Crystal record: RbPtVF6 (Imma)

The starting structure is that of CsNiVF6 (Imma), with Ni replaced by Pt, and Cs replaced by Rb.

Method
VASP relaxed the atoms and the lattice in PBE+U, with PBE PAW potentials (F, V_pv, Rb_sv, Pt), a 520 eV cutoff, Gaussian smearing of 0.05 eV, U = 3.25 eV on V d and 4×4×4 k-points along the computed cell's own vectors. r2SCAN was run once at that geometry, with no U, from the same starting spins. The spins are collinear and spin–orbit coupling is left out, so no moment has an orbital part. An atom's moment is the part within a sphere round it, so the atoms' moments needn't add up to the cell's. In a test, such moments on V to Ni lay typically 0.2 to 0.4 μB from measured ordered moments. In a test, a search of spin orders like the one below ended with antiparallel spins for three in four known antiferromagnets, and with parallel ones for seven in eight ferromagnets.

Computing times, on virtual CPUs of a shared Intel Xeon server
Method | k-points | Work | Runs | Total CPU time
PBE+U (VASP) | 4×4×4 | 1 cell of 18 atoms, relaxed | 4 | 6.2 h
r2SCAN (VASP) | 4×4×4 | 1 cell of 18 atoms, fixed geometry | 1 | 11 h
A total includes any relaxation, mostly from another method's geometry, and further runs for band edges, spin states, other properties or references, whose cells and meshes can differ.

The PBE+U formation energy is against the pure elements, each relaxed by the same method but with no U on V. It includes the fitted corrections of Wang et al. (2021) that the Materials Project uses: −0.462 eV for each F and −1.700 eV for each V. In a test on known compounds, such values lay typically 0.05 eV per atom from measured enthalpies, and over 0.18 in one case of ten. It doesn't show whether the crystal is stable against other compounds.

Structure
The crystal is orthorhombic, Imma (No. 74), with a = 7.312 Å, b = 7.839 Å, c = 10.725 Å. These and the sites are of the conventional cell, and the computed one has 18 atoms.

Element | Site | Position | Spin moment in PBE+U (μB) | Spin moment in r2SCAN (μB)
F | 4e | 0, 1/4, 0.5330 | 0.02 | 0.03
F | 4e | 0, 1/4, 0.1398 | −0.13 | −0.12
F | 16j | 0.3099, 0.0177, 0.1273 | −0.07 | −0.07
V | 4b | 0, 0, 1/2 | 1.85 | 1.81
Rb | 4e | 0, 3/4, 0.1303 | 0.00 | 0.00
Pt | 4c | 1/4, 1/4, 1/4 | −1.49 | −1.54

Results
Net spin moment of the 18-atom cell: PBE+U gives 0.00 μB, r2SCAN gives 0.00 μB
Formation energy: PBE+U gives −2.459 eV/atom
Volume: PBE+U gives 17.08 Å³ per atom

In PBE+U the state given has antiparallel spins that cancel, and a gap at the computed k-points. Its spins started with sizes of 3 μB on V. The crystal was first relaxed from a start with parallel spins, and one other pattern of signs was then tried at that geometry. The first state is the one given. The other had antiparallel spins that cancel, and lay 854 meV per atom of V above it. An order that wasn't tried may lie lower. The relaxation kept the symmetry of the atoms and their starting spins. Any distortions of under 0.02 Å were then averaged out.